Relaxed structures: Ti8Si7Ge

In Ti8Si7Ge, one Si atom in 14 (site 2 of 5) was replaced by Ga, As or Sn. All runs used one cell of 32 atoms, in which the atoms and the lattice relaxed.

Ga substituting for Si (site 2 of 5) in Ti8Si7Ge (C2/m), 1 in 14, relaxed in PBEsol:
{"group": "C2/m", "cell": {"a": 17.265, "b": 7.3, "c": 8.28, "beta": 118.38}, "sites": [["Ga", "2c", 0, 0, 0.5], ["Ge", "2a", 0, 0, 0], ["Ge", "2d", 0, 0.5, 0.5], ["Si", "2b", 0, 0.5, 0], ["Si", "4e", 0.25, 0.25, 0], ["Si", "4f", 0.25, 0.25, 0.5], ["Si", "4i", 0.2485, 0, 0.2482], ["Si", "4i", 0.25, 0, 0.7501], ["Si", "8j", 0.0001, 0.251, 0.2507], ["Ti", "4i", 0.1259, 0, 0.8733], ["Ti", "4i", 0.1262, 0, 0.378], ["Ti", "4i", 0.1262, 0.5, 0.8774], ["Ti", "4i", 0.1263, 0.5, 0.3744], ["Ti", "8j", 0.1263, 0.251, 0.1259], ["Ti", "8j", 0.1287, 0.2536, 0.6285]]}

As substituting for Si (site 2 of 5) in Ti8Si7Ge (C2/m), 1 in 14, relaxed in PBEsol:
{"group": "C2/m", "cell": {"a": 16.771, "b": 7.201, "c": 8.618, "beta": 116.84}, "sites": [["As", "2d", 0, 0.5, 0.5], ["Ge", "2b", 0, 0.5, 0], ["Ge", "2c", 0, 0, 0.5], ["Si", "2a", 0, 0, 0], ["Si", "4e", 0.25, 0.25, 0], ["Si", "4f", 0.25, 0.25, 0.5], ["Si", "4i", 0.2477, 0.5, 0.7433], ["Si", "4i", 0.2486, 0, 0.7452], ["Si", "8j", 0.0019, 0.2447, 0.7677], ["Ti", "4i", 0.124, 0.5, 0.3717], ["Ti", "4i", 0.1252, 0, 0.3755], ["Ti", "4i", 0.1261, 0.5, 0.8789], ["Ti", "4i", 0.1276, 0, 0.8788], ["Ti", "8j", 0.1254, 0.2525, 0.6271], ["Ti", "8j", 0.1292, 0.2462, 0.13]]}

Sn substituting for Si (site 2 of 5) in Ti8Si7Ge (C2/m), 1 in 14, relaxed in PBEsol:
{"group": "C2/m", "cell": {"a": 16.886, "b": 7.242, "c": 8.603, "beta": 116.44}, "sites": [["Ge", "2b", 0, 0.5, 0], ["Ge", "2c", 0, 0, 0.5], ["Si", "2d", 0, 0.5, 0.5], ["Si", "4e", 0.25, 0.25, 0], ["Si", "4f", 0.25, 0.25, 0.5], ["Si", "4i", 0.2463, 0, 0.7383], ["Si", "4i", 0.2496, 0, 0.2491], ["Si", "8j", 0.0005, 0.2551, 0.2602], ["Sn", "2a", 0, 0, 0], ["Ti", "4i", 0.1264, 0, 0.376], ["Ti", "4i", 0.1268, 0.5, 0.8763], ["Ti", "4i", 0.127, 0.5, 0.3805], ["Ti", "4i", 0.1277, 0, 0.8754], ["Ti", "8j", 0.1277, 0.2528, 0.6275], ["Ti", "8j", 0.1323, 0.2586, 0.1352]]}
